Relaxed structures: Na2SrSnI6

In Na2SrSnI6, one I atom in 18 (site 1 of 2) was replaced by Cl, Se or Te. All runs used one cell of 30 atoms, in which the atoms and the lattice relaxed.

Na2SrSnI6 (R3), relaxed in HSE06:
{"group": "R3", "cell": {"a": 8.127, "c": 22.029}, "sites": [["I", "9b", 0.0026, 0.3141, 0.906], ["I", "9b", 0.0323, 0.6734, 0.0706], ["Na", "3a", 0, 0, 0.0002], ["Na", "3a", 0, 0, 0.5037], ["Sn", "3a", 0, 0, 0.3125], ["Sr", "3a", 0, 0, 0.8094]]}

Cl substituting for I (site 1 of 2) in Na2SrSnI6 (R3), 1 in 18, relaxed in HSE06:
30
Lattice="4.0036 6.9951 0.0422 -8.0511 0.0253 -0.0205 0.0555 0.1002 21.9102" pbc="T T T"
Na 3.97 6.981 0.049
I 1.142 2.479 1.605
I -2.522 4.719 1.617
I 1.211 6.774 1.631
Sr -4.077 2.323 3.213
Na -0.025 4.629 3.772
I -1.538 2.282 5.314
I -5.317 4.509 5.348
I -5.301 0.076 5.374
Sn -4.04 6.941 6.907
Na -3.778 2.026 7.628
I -6.767 2.198 8.806
I -2.823 4.845 8.898
Cl 1.699 6.965 8.936
Sr 0.174 4.931 10.29
Na -0.076 0.165 10.911
I -1.256 2.691 12.412
I -1.209 7.05 12.446
I 2.569 4.815 12.544
Sn -3.969 2.47 14.075
Na 0.01 4.809 14.531
I -2.808 0.301 16.1
I -6.466 2.529 16.093
I -2.716 4.587 16.137
Sr 0.036 0.113 17.712
Na -4.005 2.466 18.28
I -1.233 2.304 19.862
I 2.757 4.905 19.879
I -1.484 7.098 19.886
Sn 0 4.765 21.491

Cl substituting for I (site 1 of 2) in Na2SrSnI6 (R3), 1 in 18, relaxed in PBEsol:
30
Lattice="3.9514 6.898 0.0422 -7.9357 0.019 -0.0154 0.042 0.1084 21.5265" pbc="T T T"
I 1.115 2.425 1.59
I -2.492 4.666 1.613
I 1.223 6.677 1.617
Sr -4.021 2.281 3.163
Na -0.012 4.572 3.704
I -1.498 2.256 5.221
I -5.211 0.064 5.291
I -5.249 4.399 5.308
Sn -4 6.845 6.802
Na -3.745 2.024 7.462
I -6.673 2.173 8.653
I -2.802 4.758 8.783
Cl 1.697 6.889 8.763
Sr 0.172 4.876 10.09
Na -0.077 0.164 10.709
I -1.243 2.664 12.18
I -1.201 6.96 12.219
I 2.531 4.755 12.327
Sn -3.914 2.438 13.827
Na -0.002 4.749 14.259
I -2.79 0.278 15.835
I -6.39 2.509 15.815
I -2.666 4.525 15.867
Sr 0.026 0.121 17.398
Na -3.961 2.435 17.948
I -5.415 0.115 19.503
I -1.232 2.284 19.515
I 2.706 4.838 19.53
Sn -0.01 4.705 21.123
Na 3.961 6.989 21.56

Cl substituting for I (site 1 of 2) in Na2SrSnI6 (R3), 1 in 18, relaxed in r2SCAN:
30
Lattice="3.9837 6.9504 0.0416 -8.0027 0.0204 -0.0155 0.0416 0.1051 21.9314" pbc="T T T"
I 1.134 2.426 1.617
I -2.528 4.704 1.632
I 1.242 6.74 1.643
Sr -4.05 2.303 3.238
Na -0.021 4.599 3.736
I -1.501 2.289 5.331
I -5.253 0.042 5.394
I -5.311 4.481 5.371
Sn -4.012 6.894 6.924
Na -3.761 2.014 7.611
I -6.707 2.197 8.824
I -2.825 4.781 8.928
Cl 1.685 6.946 8.952
Sr 0.164 4.908 10.311
Na -0.09 0.164 10.876
I -1.253 2.648 12.43
I -1.24 7.019 12.464
I 2.566 4.809 12.563
Sn -3.954 2.456 14.096
Na -0.001 4.782 14.518
I -2.808 0.267 16.126
I -6.463 2.532 16.118
I -2.679 4.571 16.162
Sr 0.023 0.117 17.745
Na -3.993 2.45 18.256
I -5.444 0.124 19.874
I -1.266 2.305 19.889
I 2.734 4.847 19.904
Sn -0.009 4.737 21.522
Na 3.992 7.039 21.953

Se substituting for I (site 1 of 2) in Na2SrSnI6 (R3), 1 in 18, spin-polarized, relaxed in HSE06:
30
Lattice="4.0218 6.9924 0.0295 -8.0655 0.0127 -0.0175 0.0479 0.0657 21.8544" pbc="T T T"
Na -4.032 6.993 0.048
I 1.166 2.51 1.63
I -2.489 4.685 1.631
I 1.259 6.773 1.606
Sr -4.067 2.285 3.216
Na -0.031 4.731 3.812
I -5.418 0.15 5.287
I -1.43 2.172 5.281
I -5.278 4.593 5.37
Sn 3.663 6.926 7.199
Na -3.889 2.076 7.397
I -6.785 2.091 8.706
I -2.844 4.847 8.78
Se -2.263 0.119 8.858
Sr 0.172 4.829 10.195
Na -0.056 0.12 10.983
I -1.149 7.002 12.34
I -1.265 2.676 12.366
I 2.576 4.698 12.467
Sn -3.969 2.415 14.041
Na 0.029 4.759 14.473
I -6.466 2.459 16.046
I -2.794 0.232 16.065
I -2.708 4.533 16.08
Sr 0.045 0.066 17.685
Na -3.996 2.405 18.236
I -1.223 2.258 19.822
I 2.793 4.854 19.84
I -1.468 7.056 19.836
Sn 0.029 4.716 21.443

Se substituting for I (site 1 of 2) in Na2SrSnI6 (R3), 1 in 18, spin-polarized, relaxed in PBEsol:
30
Lattice="3.9573 6.9028 0.0339 -7.9385 0.0139 -0.0286 0.0783 0.0622 21.4785" pbc="T T T"
Na -3.983 6.901 0.029
I 1.12 2.457 1.608
I -2.475 4.647 1.618
I 1.239 6.676 1.604
Sr -4.022 2.259 3.146
Na -0.025 4.646 3.744
I -1.406 2.143 5.143
I -5.375 0.13 5.208
I -5.197 4.485 5.283
Sn 3.69 6.849 7.049
Na -3.787 2.071 7.261
I -6.623 2.082 8.568
Se -2.193 0.147 8.717
I -2.778 4.764 8.664
Sr 0.208 4.793 9.995
Na -0.021 0.117 10.79
I -1.245 2.661 12.114
I -1.107 6.921 12.123
I 2.564 4.628 12.256
Sn -3.883 2.382 13.794
Na 0.044 4.698 14.199
I -2.739 0.207 15.797
I -6.363 2.446 15.771
I -2.626 4.475 15.814
Sr 0.065 0.063 17.38
Na -3.916 2.375 17.893
I -5.371 0.065 19.46
I -1.198 2.224 19.49
I 2.774 4.78 19.511
Sn 0.041 4.652 21.071

Se substituting for I (site 1 of 2) in Na2SrSnI6 (R3), 1 in 18, spin-polarized, relaxed in r2SCAN:
30
Lattice="4.0014 6.9451 0.0291 -8.0228 0.0116 -0.013 0.0356 0.0706 21.8948" pbc="T T T"
Na -4.01 6.942 0.021
I 1.157 2.457 1.635
I -2.497 4.672 1.639
I 1.287 6.738 1.616
Sr -4.045 2.268 3.237
Na -0.023 4.685 3.772
I -5.373 0.11 5.307
I -1.409 2.194 5.301
I -5.279 4.551 5.385
Sn 3.642 6.888 7.218
Na -3.879 2.076 7.384
I -6.725 2.094 8.747
I -2.844 4.782 8.824
Se -2.272 0.135 8.87
Sr 0.163 4.814 10.229
Na -0.056 0.116 10.97
I -1.27 2.631 12.394
I -1.179 6.967 12.382
I 2.572 4.69 12.501
Sn -3.956 2.403 14.082
Na 0.018 4.728 14.477
I -2.794 0.201 16.106
I -6.468 2.467 16.088
I -2.672 4.52 16.121
Sr 0.034 0.072 17.733
Na -3.986 2.393 18.23
I -5.449 0.086 19.851
I -1.255 2.26 19.864
I -5.252 4.808 19.868
Sn 0.019 4.69 21.491

Te substituting for I (site 1 of 2) in Na2SrSnI6 (R3), 1 in 18, spin-polarized, relaxed in HSE06:
30
Lattice="4.0268 7.0441 0.0046 -8.076 0.013 -0.0276 0.0757 -0.0293 21.9703" pbc="T T T"
Na 4.022 7.038 0.03
I 1.158 2.542 1.569
I -2.496 4.739 1.574
I 1.235 6.818 1.573
Sr -4.082 2.336 3.156
Na -0.02 4.75 3.79
I -1.445 2.253 5.218
I -5.459 0.174 5.261
I -5.263 4.612 5.271
Sn -0.18 0.032 7.1
Na -3.957 2.315 7.242
I -6.714 2.085 8.778
I -2.807 4.891 8.791
Te -2.36 0.186 8.942
Sr 0.086 4.679 10.355
Na -3.99 7.011 11.069
I -1.224 2.508 12.517
I 2.597 4.595 12.544
I -1.13 6.912 12.467
Sn -3.966 2.333 14.164
Na 0.071 4.68 14.594
I -2.781 0.147 16.176
I -6.451 2.378 16.161
I -2.7 4.456 16.163
Sr -3.984 7.022 17.771
Na -3.979 2.327 18.365
I -1.195 2.175 19.913
I 2.822 4.81 19.92
I -1.452 7.006 19.9
Sn 0.044 4.661 21.527

Te substituting for I (site 1 of 2) in Na2SrSnI6 (R3), 1 in 18, spin-polarized, relaxed in PBEsol:
30
Lattice="3.9653 6.9409 0.0025 -7.9573 0.0154 -0.0281 0.0772 -0.0368 21.5843" pbc="T T T"
Na -7.956 0.016 -0.011
I 1.131 2.498 1.559
I -2.472 4.691 1.562
I 1.235 6.726 1.552
Sr -4.019 2.307 3.096
Na -0.023 4.689 3.709
I -1.41 2.211 5.112
I -5.396 0.176 5.163
I -5.194 4.553 5.193
Sn -0.197 0.014 6.987
Na -3.894 2.263 7.104
I -2.787 4.79 8.64
I -6.58 2.03 8.657
Te -2.343 0.216 8.83
Sr 0.095 4.607 10.134
Na -3.932 6.91 10.876
I -1.097 6.815 12.23
I -1.224 2.481 12.277
I 2.567 4.503 12.303
Sn -3.908 2.291 13.908
Na 0.071 4.606 14.308
I -2.746 0.118 15.901
I -6.373 2.359 15.887
I -2.638 4.391 15.888
Sr -3.926 6.914 17.452
Na -3.918 2.29 18.01
I -1.419 6.905 19.55
I -1.186 2.138 19.57
I -5.169 4.738 19.552
Sn 0.045 4.59 21.137

Te substituting for I (site 1 of 2) in Na2SrSnI6 (R3), 1 in 18, spin-polarized, relaxed in r2SCAN:
30
Lattice="4.0044 6.9967 0.0013 -8.0307 0.0127 -0.022 0.06 -0.0305 22.0085" pbc="T T T"
I 1.155 2.494 1.576
I -2.5 4.727 1.582
I 1.269 6.789 1.573
Sr -4.05 2.319 3.178
Na -0.016 4.721 3.748
I -1.414 2.267 5.243
I -5.405 0.148 5.275
I -5.263 4.594 5.287
Sn -0.21 0.031 7.131
Na -3.952 2.301 7.23
I -6.661 2.075 8.816
I -2.814 4.822 8.82
Te -2.389 0.193 8.956
Sr 0.072 4.647 10.389
Na -3.983 6.966 11.056
I -1.23 2.464 12.549
I -1.167 6.874 12.506
I 2.594 4.577 12.571
Sn -3.957 2.314 14.203
Na 0.059 4.645 14.596
I -2.78 0.11 16.215
I -6.453 2.381 16.201
I -2.665 4.437 16.203
Sr -3.972 6.972 17.82
Na -3.966 2.309 18.353
I -5.434 -0.019 19.938
I -5.229 4.757 19.937
I -1.227 2.171 19.953
Sn 0.037 4.629 21.57
Na -3.962 6.974 21.983
